Ca3PtPd8 (R-3m)

The starting structure is a calculated one from the Open Quantum Materials Database.

How was it computed?
Structure relaxed by r2SCAN in our DFT code. Relaxed separately: the hybrid HSE06 (our DFT code) and PBEsol (our DFT code).

Computing times, on virtual CPUs of a shared AMD EPYC server
Method | k-points | One run
r2SCAN (our DFT code) | 7×7×7 | 1.7 min on 1 CPU
PBEsol (our DFT code) | 7×7×7 | 72 s on 1 CPU
r2SCAN+SOC (our DFT code) | 7×7×7 | 76 s on 4 CPUs
TM (VASP) | 7×7×7 | not given
HSE06 (our DFT code) | 7×7×7 | 47 s on 16 CPUs
PBEsol+DMFT (w2dynamics) | 8×8×8 | not given
One run is the wall time to compute the 12-atom cell from scratch, at fixed geometry with those k-points, plus any analysis of its bands, orbitals and charges, which differs between methods. DMFT's k-points and times are for primitive cells, which can have fewer atoms, and one run covers its bands and all the iterations of its loop.

HSE06 tends to make a metal's bands too wide and its moments too large, so a GGA is often nearer to measurement. The density of states is a broadened average over interpolated bands, and can be 20% or more from the value at the Fermi level itself.

Where are the atoms?
data_Ca3PtPd8
_symmetry_space_group_name_H-M 'R-3m'
_symmetry_Int_Tables_number 166
_cell_length_a 5.344
_cell_length_b 5.344
_cell_length_c 26.579
_cell_angle_alpha 90
_cell_angle_beta 90
_cell_angle_gamma 120
loop_
_atom_site_label
_atom_site_fract_x
_atom_site_fract_y
_atom_site_fract_z
Ca1 0 0 0
Ca2 0 0 0.1404
Pd1 0 0 0.3326
Pd2 0.5011 0.0022 0.0846
Pt1 0 0 0.5

What does the calculation predict?
Formation energy (eV/atom): r2SCAN gives −0.620, HSE06 gives −0.673, PBEsol gives −0.567
Volume per atom (Å³): r2SCAN gives 18.26, HSE06 gives 18.43, PBEsol gives 17.85
Bulk modulus (GPa): r2SCAN gives 122, PBEsol gives 129
Density of states within 0.4 eV of E_F (states/eV per atom): r2SCAN gives 0.57, HSE06 gives 0.46, PBEsol gives 0.61
Shear modulus (GPa): r2SCAN gives 44, PBEsol gives 51
Debye temperature from elasticity (K): r2SCAN gives 285, PBEsol gives 302

It has no band gap in r2SCAN, and the states at the Fermi level are mainly Pd d. It has none in HSE06 either. Dynamical mean-field theory (PBEsol+DMFT in w2dynamics; U = 5.1 eV and J = 0.7 eV on Pd d) describes the paramagnet at 600 K. Such results depend on U and J. The paramagnet is a Fermi liquid. It has a mass enhancement of 1.0 and no large unscreened d moment.

What is known of its stability?
At 0 K, PBEsol finds no imaginary vibration at the zone centre.